Relaxed structures: AuSn4

Biaxial strain was applied to AuSn4 in the (001) plane. Positive strain is tensile. The atoms and the rest of the lattice relaxed, so that the only stress is the imposed one.

AuSn4 (Ccce), relaxed in revTPSS (VASP):
{"group": "Ccce", "origin": 2, "cell": {"a": 6.527, "b": 11.615, "c": 6.529}, "sites": [["Au", "4b", 0, 0.25, 0.75], ["Sn", "16i", 0.1609, 0.1202, 0.0835]]}

AuSn4 (Ccce), -0.5% biaxial strain in the (001) plane, relaxed in r2SCAN (VASP):
{"group": "Ccce", "origin": 2, "cell": {"a": 6.46, "b": 11.977, "c": 6.56}, "sites": [["Au", "4b", 0, 0.25, 0.75], ["Sn", "16i", 0.1657, 0.1186, 0.0834]]}

AuSn4 (Ccce), -0.5% biaxial strain in the (001) plane, relaxed in PBEsol (GPAW):
{"group": "Ccce", "origin": 2, "cell": {"a": 6.447, "b": 11.695, "c": 6.542}, "sites": [["Au", "4b", 0, 0.25, 0.75], ["Sn", "16i", 0.1616, 0.1191, 0.0828]]}

AuSn4 (Ccce), -0.5% biaxial strain in the (001) plane, relaxed in revTPSS (VASP):
{"group": "Ccce", "origin": 2, "cell": {"a": 6.495, "b": 11.557, "c": 6.561}, "sites": [["Au", "4b", 0, 0.25, 0.75], ["Sn", "16i", 0.1598, 0.1201, 0.0833]]}

AuSn4 (Ccce), +0.5% biaxial strain in the (001) plane, relaxed in r2SCAN (VASP):
{"group": "Ccce", "origin": 2, "cell": {"a": 6.525, "b": 12.098, "c": 6.507}, "sites": [["Au", "4b", 0, 0.25, 0.75], ["Sn", "16i", 0.1679, 0.1187, 0.084]]}

AuSn4 (Ccce), +0.5% biaxial strain in the (001) plane, relaxed in PBEsol (GPAW):
{"group": "Ccce", "origin": 2, "cell": {"a": 6.512, "b": 11.813, "c": 6.481}, "sites": [["Au", "4b", 0, 0.25, 0.75], ["Sn", "16i", 0.1639, 0.1192, 0.0833]]}

AuSn4 (Ccce), +0.5% biaxial strain in the (001) plane, relaxed in revTPSS (VASP):
{"group": "Ccce", "origin": 2, "cell": {"a": 6.56, "b": 11.673, "c": 6.5}, "sites": [["Au", "4b", 0, 0.25, 0.75], ["Sn", "16i", 0.1619, 0.1203, 0.0837]]}

AuSn4 (Ccce), +1% biaxial strain in the (001) plane, relaxed in r2SCAN (VASP):
{"group": "Ccce", "origin": 2, "cell": {"a": 6.557, "b": 12.158, "c": 6.475}, "sites": [["Au", "4b", 0, 0.25, 0.75], ["Sn", "16i", 0.169, 0.1186, 0.0843]]}

AuSn4 (Ccce), +1% biaxial strain in the (001) plane, relaxed in PBEsol (GPAW):
{"group": "Ccce", "origin": 2, "cell": {"a": 6.545, "b": 11.872, "c": 6.447}, "sites": [["Au", "4b", 0, 0.25, 0.75], ["Sn", "16i", 0.1651, 0.1191, 0.0836]]}

AuSn4 (Ccce), +1% biaxial strain in the (001) plane, relaxed in revTPSS (VASP):
{"group": "Ccce", "origin": 2, "cell": {"a": 6.593, "b": 11.731, "c": 6.47}, "sites": [["Au", "4b", 0, 0.25, 0.75], ["Sn", "16i", 0.163, 0.1203, 0.0839]]}

AuSn4 (Ccce), +1% biaxial strain in the (001) plane, other dimensions held, relaxed in r2SCAN (VASP):
{"group": "Ccce", "origin": 2, "cell": {"a": 6.557, "b": 12.158, "c": 6.535}, "sites": [["Au", "4b", 0, 0.25, 0.75], ["Sn", "16i", 0.1686, 0.1191, 0.0841]]}

AuSn4 (Ccce), +1% biaxial strain in the (001) plane, other dimensions held, relaxed in PBEsol (GPAW):
{"group": "Ccce", "origin": 2, "cell": {"a": 6.545, "b": 11.872, "c": 6.511}, "sites": [["Au", "4b", 0, 0.25, 0.75], ["Sn", "16i", 0.1644, 0.1197, 0.0833]]}

AuSn4 (Ccce), +1% biaxial strain in the (001) plane, other dimensions held, relaxed in revTPSS (VASP):
{"group": "Ccce", "origin": 2, "cell": {"a": 6.593, "b": 11.731, "c": 6.528}, "sites": [["Au", "4b", 0, 0.25, 0.75], ["Sn", "16i", 0.1624, 0.1208, 0.0837]]}
